Relaxed structures: ZrOS

In ZrOS, every S atom was replaced by Se or Te. Each began in the structure of ZrOS, and the atoms and the lattice relaxed within its symmetry.

ZrOS (F-43m), unstable to distortion according to a learned potential, relaxed in SCAN (GPAW):
{"group": "F-43m", "cell": {"a": 5.744}, "sites": [["O", "4c", 0.25, 0.25, 0.25], ["S", "4d", 0.25, 0.25, 0.75], ["Zr", "4a", 0, 0, 0]]}

ZrOSe (F-43m), unstable to distortion according to a learned potential, relaxed in PBE (GPAW):
{"group": "F-43m", "cell": {"a": 5.989}, "sites": [["O", "4c", 0.25, 0.25, 0.25], ["Se", "4d", 0.25, 0.25, 0.75], ["Zr", "4a", 0, 0, 0]]}

ZrOSe (F-43m), unstable to distortion according to a learned potential, relaxed in SCAN (GPAW):
{"group": "F-43m", "cell": {"a": 5.952}, "sites": [["O", "4c", 0.25, 0.25, 0.25], ["Se", "4d", 0.25, 0.25, 0.75], ["Zr", "4a", 0, 0, 0]]}

ZrOTe (F-43m), unstable to distortion according to a learned potential, relaxed in PBE (GPAW):
{"group": "F-43m", "cell": {"a": 6.38}, "sites": [["O", "4c", 0.25, 0.25, 0.25], ["Te", "4d", 0.25, 0.25, 0.75], ["Zr", "4a", 0, 0, 0]]}

ZrOTe (F-43m), unstable to distortion according to a learned potential, relaxed in SCAN (GPAW):
{"group": "F-43m", "cell": {"a": 6.342}, "sites": [["O", "4c", 0.25, 0.25, 0.25], ["Te", "4d", 0.25, 0.25, 0.75], ["Zr", "4a", 0, 0, 0]]}

ZrOSe (F-43m), held on the lattice of ZrOS, relaxed in PBE (GPAW):
{"group": "F-43m", "cell": {"a": 5.771}, "sites": [["O", "4c", 0.25, 0.25, 0.25], ["Se", "4d", 0.25, 0.25, 0.75], ["Zr", "4a", 0, 0, 0]]}

ZrOSe (F-43m), held on the lattice of ZrOS, relaxed in SCAN (GPAW):
{"group": "F-43m", "cell": {"a": 5.744}, "sites": [["O", "4c", 0.25, 0.25, 0.25], ["Se", "4d", 0.25, 0.25, 0.75], ["Zr", "4a", 0, 0, 0]]}
